C12H12Cl4N2Ni (P-1)

C12H12Cl4N2Ni was built from C12H12Cl4N2Pd (P-1) by replacing Pd by Ni.

How was it computed?
We optimised the atoms and lattice with plane-wave r2SCAN+D3(BJ) in our DFT code, keeping the symmetry. We then ran the hybrid HSE06+D3(BJ) (our DFT code) on the result.

Computing times, on virtual CPUs of a shared AMD EPYC server
Method | k-points | One run
r2SCAN+D3(BJ) (our DFT code) | 3×3×3 | 61 s on 1 CPU
r2SCAN+D3(BJ) (VASP) | 3×3×3 | not given
r2SCAN+rVV10 (VASP) | 3×3×3 | not given
HSE06+D3(BJ) (our DFT code) | 3×3×3 | 80 s on 2 CPUs
HISS (our DFT code) | 3×3×3 | 92 s on 2 CPUs
PBEsol+DMFT (w2dynamics) | 6×6×6 | not given
One run is the wall time to compute the 31-atom cell from scratch, at fixed geometry with those k-points, plus any analysis of its bands, orbitals and charges, which differs between methods. Semilocal runs correct the energies, forces and stresses of HSE06+D3(BJ) (our DFT code) and HISS (our DFT code) for a coarse k-mesh, and a single run's time leaves them out. DMFT's k-points and times are for primitive cells, which can have fewer atoms, and one run covers its bands and all the iterations of its loop.

The properties listed below are for a state with no moment on Ni. The formation energy's elemental references include diamond-cubic C. The HSE06+D3(BJ) k-mesh is coarse, which can put its gap about 0.05 eV off.

Where are the atoms?
Triclinic, P-1 (No. 2), with a = 6.630 Å, b = 7.246 Å, c = 7.858 Å, α = 72.5°, β = 75.0°, γ = 78.0°
H 2i (0.353, 0.843, 0.223), 2i (0.638, 0.218, 0.471), 2i (0.219, 0.049, 0.685), 2i (0.065, 0.418, 0.177), 2i (0.218, 0.137, 0.043), 2i (0.046, 0.367, 0.683)
C 2i (0.702, 0.073, 0.541), 2i (0.218, 0.076, 0.542), 2i (0.131, 0.259, 0.444), 2i (0.133, 0.283, 0.259), 2i (0.215, 0.129, 0.183), 2i (0.042, 0.409, 0.539)
N 2i (0.706, 0.043, 0.717)
Cl 2i (0.738, 0.238, 0.022), 2i (0.578, 0.557, 0.233)
Ni 1e (1/2, 1/2, 0)

What does the calculation predict?
Band gap (eV): r2SCAN+D3(BJ) gives 0.75, HSE06+D3(BJ) gives 2.30
Formation energy (eV/atom): r2SCAN+D3(BJ) gives −0.249
Volume per atom (Å³): r2SCAN+D3(BJ) gives 11.11

In r2SCAN+D3(BJ) the gap is nearly direct; the valence edge is mainly Ni d; the conduction edge is mainly C p. The hybrid HISS in our DFT code disagrees on the band gap, giving 3.01 eV. Dynamical mean-field theory (PBEsol+DMFT in w2dynamics; U = 8.9 eV and J = 0.93 eV on Ni d; a static U of 4 eV on Cl p and 6 eV on N p) describes the paramagnet at 600 K. Such results depend on U and J, and a gap is typically 0.6 eV off. The paramagnet is an insulator, whose states are 23% Ni d just below the gap and 34% just above. It has a gap of about 1.3 eV and unscreened d moments of up to 1.5 μB.

What is known of its stability?
At 0 K, rVV10 in our DFT code finds no imaginary vibration at the zone centre, though the machine-learned potential PET-OMat-S+D3(BJ) finds it unstable against strain.